HfZr2CN2 (Imm2)

The starting structure is that of ZrN (Fm-3m), with 1/3 of the N replaced by C and 1/3 of the Zr replaced by Hf in one ordered arrangement.

PBEsol: plane-wave DFT (Quantum ESPRESSO), gave the structure
PET-OMAD-S: machine-learned potential, relaxed for itself

Computing times, on virtual CPUs of a shared server
Method | k-points | One run
PBEsol (Quantum ESPRESSO) | 12×12×12 | 80 s on 8 CPUs
PET-OMAD-S | n/a | under 1 s on 1 CPU
One run is the wall time to compute the 6-atom cell from scratch, at fixed geometry with those k-points, plus any analysis of its bands, orbitals and charges, which differs between methods.

The density of states is a broadened average over interpolated bands, and can be 20% or more from the value at the Fermi level itself. The formation energy's elemental references include diamond-cubic C.

Method | Formation energy (eV/atom) | Volume per atom (Å³) | Bulk modulus (GPa) | Density of states at E_F (states/eV per atom)
PBEsol | −1.677 | 11.96 | n/a | 0.28
PET-OMAD-S | −1.686 | 11.95 | 235 | n/a

It has no band gap in PBEsol.

At 0 K, PET-OMAD-S finds no imaginary vibration in a supercell of 24 atoms.

The crystal is orthorhombic (Imm2). Its primitive cell in POSCAR format:
HfZr2CN2
1.0
-3.2349 0 0
0 4.5644 0
1.6175 -2.2822 -4.861
C N Zr Hf
1 2 2 1
Direct
0.0028 0.0028 0.0056
0.3308 0.3308 0.6615
0.6662 0.6662 0.3324
0.0001 0.5001 0.0001
0.3353 0.8353 0.6705
0.6649 0.1649 0.3298